Relaxed structures: Co4GeSi3

A uniaxial stress strained Co4GeSi3 along [001]. Positive strain is tensile. Indices refer to the conventional cell of the ordered crystal (P21). On the cubic axes of the simpler crystal in which Si and Ge aren't told apart, [001] is of the type <110>. The atoms and the rest of the lattice relaxed, so that the only stress is the imposed one.

Co4GeSi3 (P21), relaxed in PBEsol (GPAW):
{"group": "P2_1", "cell": {"a": 6.272, "b": 4.442, "c": 6.301, "beta": 90.04}, "sites": [["Co", "2a", 0.1266, 0.8539, 0.2755], ["Co", "2a", 0.2385, 0.6456, 0.8704], ["Co", "2a", 0.2723, 0.1436, 0.6202], ["Co", "2a", 0.376, 0.3589, 0.2329], ["Ge", "2a", 0.1278, 0.1573, 0.9671], ["Si", "2a", 0.0321, 0.3422, 0.38], ["Si", "2a", 0.3758, 0.6567, 0.5317], ["Si", "2a", 0.4664, 0.8419, 0.1277]]}

Co4GeSi3 (P21), +0.5% uniaxial strain along [001], relaxed in PBEsol (GPAW):
{"group": "P2_1", "cell": {"a": 6.264, "b": 4.435, "c": 6.332, "beta": 90.05}, "sites": [["Co", "2a", 0.1262, 0.8542, 0.2756], ["Co", "2a", 0.2387, 0.6456, 0.8701], ["Co", "2a", 0.2722, 0.1436, 0.6204], ["Co", "2a", 0.3761, 0.359, 0.2332], ["Ge", "2a", 0.1279, 0.1571, 0.9671], ["Si", "2a", 0.0322, 0.3422, 0.3801], ["Si", "2a", 0.3757, 0.6565, 0.5317], ["Si", "2a", 0.4661, 0.8418, 0.1277]]}

Co4GeSi3 (P21), +1% uniaxial strain along [001], relaxed in PBEsol (GPAW):
{"group": "P2_1", "cell": {"a": 6.256, "b": 4.428, "c": 6.364, "beta": 90.06}, "sites": [["Co", "2a", 0.1258, 0.8545, 0.2757], ["Co", "2a", 0.2389, 0.6455, 0.8698], ["Co", "2a", 0.272, 0.1437, 0.6207], ["Co", "2a", 0.3761, 0.3591, 0.2334], ["Ge", "2a", 0.128, 0.1568, 0.9671], ["Si", "2a", 0.0323, 0.3423, 0.3802], ["Si", "2a", 0.3756, 0.6563, 0.5318], ["Si", "2a", 0.4658, 0.8417, 0.1277]]}

Co4GeSi3 (P21), +1.5% uniaxial strain along [001], relaxed in PBEsol (GPAW):
{"group": "P2_1", "cell": {"a": 6.249, "b": 4.422, "c": 6.395, "beta": 90.08}, "sites": [["Co", "2a", 0.1255, 0.8549, 0.2758], ["Co", "2a", 0.2392, 0.6455, 0.8695], ["Co", "2a", 0.2719, 0.1438, 0.6209], ["Co", "2a", 0.3762, 0.3593, 0.2336], ["Ge", "2a", 0.1281, 0.1566, 0.9671], ["Si", "2a", 0.0325, 0.3424, 0.3804], ["Si", "2a", 0.3756, 0.656, 0.5319], ["Si", "2a", 0.4654, 0.8416, 0.1277]]}

Co4GeSi3 (P21), +1.5% uniaxial strain along [001], other dimensions held, relaxed in PBEsol (GPAW):
{"group": "P2_1", "cell": {"a": 6.272, "b": 4.442, "c": 6.395, "beta": 90.04}, "sites": [["Co", "2a", 0.1256, 0.8551, 0.2755], ["Co", "2a", 0.2397, 0.645, 0.8697], ["Co", "2a", 0.2716, 0.1433, 0.6207], ["Co", "2a", 0.3761, 0.3597, 0.234], ["Ge", "2a", 0.1282, 0.1568, 0.9669], ["Si", "2a", 0.0325, 0.3422, 0.3804], ["Si", "2a", 0.3756, 0.6564, 0.532], ["Si", "2a", 0.4654, 0.8414, 0.1278]]}
